Relaxed structures: CoAg2Cu

Films of CoAg2Cu with (010) faces were cut to different thicknesses. Each has the bulk's composition, and bare surfaces. Indices refer to the conventional cell of the ordered crystal (C2/m). On the hexagonal axes of the simpler crystal in which Co and Cu aren't told apart, (010) is of the type {11-20}. The in-plane lattice was held at the bulk's, and all atoms relaxed.

The (010) surface of CoAg2Cu (C2/m), 4.0 Å film, spin-polarized, relaxed in PBEsol:
12
Lattice="4.774 0.0017 0 -1.4216 8.7282 0 0 0 15.6768" pbc="T T F"
Ag 3.251 2.189 6.448
Ag 0.101 6.541 6.448
Cu 1.676 4.365 6.651
Co 0 0 6.8
Cu 2.387 0.001 7.838
Ag 0.861 2.231 7.838
Co -0.711 4.364 7.838
Ag 2.491 6.499 7.838
Co 0 0 8.876
Cu 1.676 4.365 9.026
Ag 3.251 2.189 9.229
Ag 0.101 6.541 9.229

The (010) surface of CoAg2Cu (C2/m), 5.4 Å film, spin-polarized, relaxed in PBEsol:
16
Lattice="4.774 0.0017 0 -1.4216 8.7282 0 0 0 17.0152" pbc="T T F"
Ag 3.242 2.202 6.445
Ag 0.11 6.528 6.445
Cu 1.676 4.365 6.758
Co 0 0 6.98
Cu 2.387 0.001 7.76
Ag 0.85 2.229 7.764
Ag 2.503 6.501 7.764
Co -0.711 4.364 7.863
Co 0 0 9.153
Ag 3.214 2.137 9.251
Cu 1.676 4.365 9.255
Ag 0.139 6.593 9.251
Co -0.711 4.364 10.035
Cu 2.387 0.001 10.258
Ag 0.821 2.164 10.57
Ag 2.532 6.566 10.57

The (010) surface of CoAg2Cu (C2/m), 6.7 Å film, spin-polarized, relaxed in PBEsol:
20
Lattice="4.774 0.0017 0 -1.4216 8.7282 0 0 0 18.3535" pbc="T T F"
Ag 3.264 2.225 6.419
Ag 0.088 6.504 6.419
Cu 1.676 4.365 6.746
Co 0 0 6.949
Ag 0.865 2.215 7.748
Ag 2.487 6.515 7.748
Cu 2.387 0.001 7.821
Co -0.711 4.364 8
Co 0 0 9.177
Ag 3.241 2.134 9.177
Cu 1.676 4.365 9.177
Ag 0.112 6.596 9.177
Co -0.711 4.364 10.353
Cu 2.387 0.001 10.532
Ag 0.865 2.215 10.606
Ag 2.487 6.515 10.606
Co 0 0 11.405
Cu 1.676 4.365 11.608
Ag 3.264 2.225 11.935
Ag 0.088 6.504 11.935

The (010) surface of CoAg2Cu (C2/m), 8.0 Å film, spin-polarized, relaxed in PBEsol:
24
Lattice="4.774 0.0017 0 -1.4216 8.7282 0 0 0 19.6919" pbc="T T F"
Ag 3.263 2.219 6.414
Ag 0.09 6.511 6.414
Cu 1.676 4.365 6.769
Co 0 0 7.05
Ag 0.863 2.228 7.739
Ag 2.49 6.502 7.739
Cu 2.387 0.001 7.851
Co -0.711 4.364 8.003
Ag 3.233 2.154 9.16
Cu 1.676 4.365 9.242
Ag 0.12 6.576 9.16
Co 0 0 9.284
Co -0.711 4.364 10.408
Cu 2.387 0.001 10.45
Ag 0.83 2.212 10.532
Ag 2.522 6.518 10.532
Co 0 0 11.689
Cu 1.676 4.365 11.841
Ag 3.201 2.138 11.953
Ag 0.152 6.592 11.953
Co -0.711 4.364 12.642
Cu 2.387 0.001 12.923
Ag 0.8 2.147 13.278
Ag 2.552 6.583 13.278
